Crystal record: Cr3Mn3Pt2 (P-6m2)

Cr3Mn3Pt2 was modelled from Mo3Mn3Pt2 (P-6m2; itself made from Mn3Ir by substitution) by replacing Mo by Cr.

Method
Structure relaxed by PBEsol in the program VASP. Relaxed separately: the machine-learned potential MACE-MPA-0.

Computing times, on virtual CPUs of a shared server
Method | k-points | One run
PBEsol (VASP) | 8×8×9 | 2.9 min on 1 CPU
r2SCAN (VASP) | 8×8×9 | 5.8 min on 1 CPU
MACE-MPA-0 | n/a | under 1 s on 1 CPU
One run is the wall time to compute the 8-atom cell from scratch, at fixed geometry with those k-points, plus any analysis of its bands, orbitals and charges, which differs between methods.

The density of states is a broadened average over interpolated bands, and can be 20% or more from the value at the Fermi level itself. The properties listed below are for a state with no moment on Cr or Mn. The formation energy's elemental references include antiferromagnetic fcc Mn.

Structure
data_Cr3Mn3Pt2
_symmetry_space_group_name_H-M 'P-6m2'
_symmetry_Int_Tables_number 187
_cell_length_a 5.213
_cell_length_b 5.213
_cell_length_c 4.037
_cell_angle_alpha 90
_cell_angle_beta 90
_cell_angle_gamma 120
loop_
_atom_site_label
_atom_site_fract_x
_atom_site_fract_y
_atom_site_fract_z
Mn1 0.1508 0.3017 0.5
Cr1 0.304 0.152 0
Pt1 0.6667 0.3333 0.5
Pt2 0.3333 0.6667 0

Properties
Method | Formation energy (eV/atom) | Volume per atom (Å³) | Bulk modulus (GPa) | Density of states at E_F (states/eV per atom)
PBEsol | −0.152 | 11.88 | n/a | 1.02
MACE-MPA-0 | −0.158 | 13.22 | 97 | n/a

It has no band gap in PBEsol, and the states at the Fermi level are mainly Cr d and Mn d.

Stability
At 0 K, MACE-MPA-0 finds no imaginary vibration in a supercell of 64 atoms.